NbTi3Si2Ge2 (Pmm2)

NbTi3Si2Ge2 was derived from WTi3Si2Ge2 (Pmm2; itself made from TiSi by substitution) by replacing W by Nb.

Structure relaxed by r2SCAN in the program VASP. Also run on that structure: PBE (GPAW). Relaxed separately: PBEsol (VASP) and the machine-learned potential PET-OMAD-S.

Computing times, on virtual CPUs of a shared server
Method | k-points | One run
r2SCAN (VASP) | 14×5×8 | not given
r2SCAN (GPAW) | 14×5×8 | 2.9 min on 8 CPUs
PBEsol (VASP) | 14×5×8 | not given
PBE (GPAW) | 14×5×8 | 5.1 min on 2 CPUs
PET-OMAD-S | n/a | under 1 s on 1 CPU
One run is the wall time to compute the 8-atom cell from scratch, at fixed geometry with those k-points, plus any analysis of its bands, orbitals and charges, which differs between methods.

The density of states is a broadened average over interpolated bands, and can be 20% or more from the value at the Fermi level itself.

Orthorhombic, Pmm2 (No. 25), with a = 2.938 Å, b = 8.431 Å, c = 5.080 Å
Si 2h (1/2, 0.251, 0.137)
Ti 1b (0, 1/2, 0.972), 1d (1/2, 1/2, 0.462), 1c (1/2, 0, 0.468)
Ge 2g (0, 0.252, 0.629)
Nb 1a (0, 0, 0.971)

Formation energy (eV/atom): r2SCAN gives −0.404, PBEsol gives −0.492, PET-OMAD-S gives −0.502
Volume per atom (Å³): r2SCAN gives 15.73, PBEsol gives 15.40, PET-OMAD-S gives 15.34
Bulk modulus (GPa): PET-OMAD-S gives 142
Density of states at E_F (states/eV per atom): r2SCAN gives 0.47, PBEsol gives 0.51, PBE gives 0.54

It has no band gap in r2SCAN, and the states at the Fermi level are mainly Ti d.

At 0 K, PET-OMAD-S finds no imaginary vibration in a supercell of 64 atoms.